Crystal record: HfRh (P4/mmm)

This crystal was derived from TiRh (P4/mmm) by replacing Ti by V, then replacing V by Ta, then replacing Ta by Hf.

We optimised the atoms and lattice with plane-wave PBEsol in GPAW, keeping the symmetry. We then ran the hybrid HSE06 (VASP) on the result. For comparison we relaxed it with the machine-learned potential PET-OMat-S and r2SCAN (VASP).

Computing times, on virtual CPUs of a shared AMD EPYC server
Method | k-points | One run
PBEsol (GPAW) | 14×14×10 | 74 s on 2 CPUs
r2SCAN (VASP) | 14×14×10 | not given
TM (VASP) | 14×14×10 | not given
HSE06 (VASP) | 12×12×10 | not given
RPA@r2SCAN (VASP) | n/a | not given
PET-OMat-S | n/a | under 1 s on 1 CPU
PBEsol+DMFT (w2dynamics) | 18×18×18 | not given
One run is the wall time to compute the 2-atom cell from scratch, at fixed geometry with those k-points, plus any analysis of its bands, orbitals and charges, which differs between methods. HSE06 (VASP) takes its exact exchange from every second k-point along each axis. The RPA's time for a cell covers about twenty starts of its program, on the primitive cell and several k-meshes, which count as one run. DMFT's k-points and times are for primitive cells, which can have fewer atoms, and one run covers its bands and all the iterations of its loop.

The cell's proportions changed by 25% as it relaxed. The Fermi velocity is from interpolated bands, which at times puts it 10 to 20% too low. HSE06 tends to make a metal's bands too wide and its moments too large, so a GGA is often nearer to measurement. The density of states is a broadened average over interpolated bands, and can be 20% or more from the value at the Fermi level itself.

Property | PBEsol | HSE06 | PET-OMat-S | r2SCAN
Formation energy (eV/atom) | −0.828 | n/a | −0.849 | −0.906
Volume per atom (Å³) | 16.97 | n/a | 17.37 | 17.10
Bulk modulus (GPa) | n/a | n/a | 180 | n/a
Density of states at E_F (states/eV per atom) | 0.96 | 0.61 | n/a | 0.91
Highest phonon at Γ (cm⁻¹) | 150 | n/a | 142 | 145
Mean Fermi velocity (10⁵ m/s) | 5.1 | 8.0 | n/a | 5.3

It has no band gap in PBEsol, and the states at the Fermi level are mainly Rh d and Hf d. It has none in HSE06 either. Dynamical mean-field theory (PBEsol+DMFT in w2dynamics; U = 4.5 eV and J = 0.67 eV on Rh d) describes the paramagnet at 600 K. Such results depend on U and J. The paramagnet is a Fermi liquid. It has a mass enhancement of 1.1 and no large unscreened d moment.

A sample of this composition has been made, with a cell that fits Pm-3m (quoted by İyigör et al., 2017).

At 0 K, PBEsol finds it unstable against strain. The RPA's numerical error is about 5 meV per atom in a crystal with a clear gap and 15 in one without, or at times three times that, so it doesn't resolve smaller differences. In RPA@r2SCAN (VASP), at the PBEsol geometry and so with some strain energy, this crystal's formation energy from the elements is −0.823 eV/atom.

data_HfRh
_symmetry_space_group_name_H-M 'P4/mmm'
_symmetry_Int_Tables_number 123
_cell_length_a 3.165
_cell_length_b 3.165
_cell_length_c 3.389
_cell_angle_alpha 90
_cell_angle_beta 90
_cell_angle_gamma 90
loop_
_atom_site_label
_atom_site_fract_x
_atom_site_fract_y
_atom_site_fract_z
Hf1 0 0 0
Rh1 0.5 0.5 0.5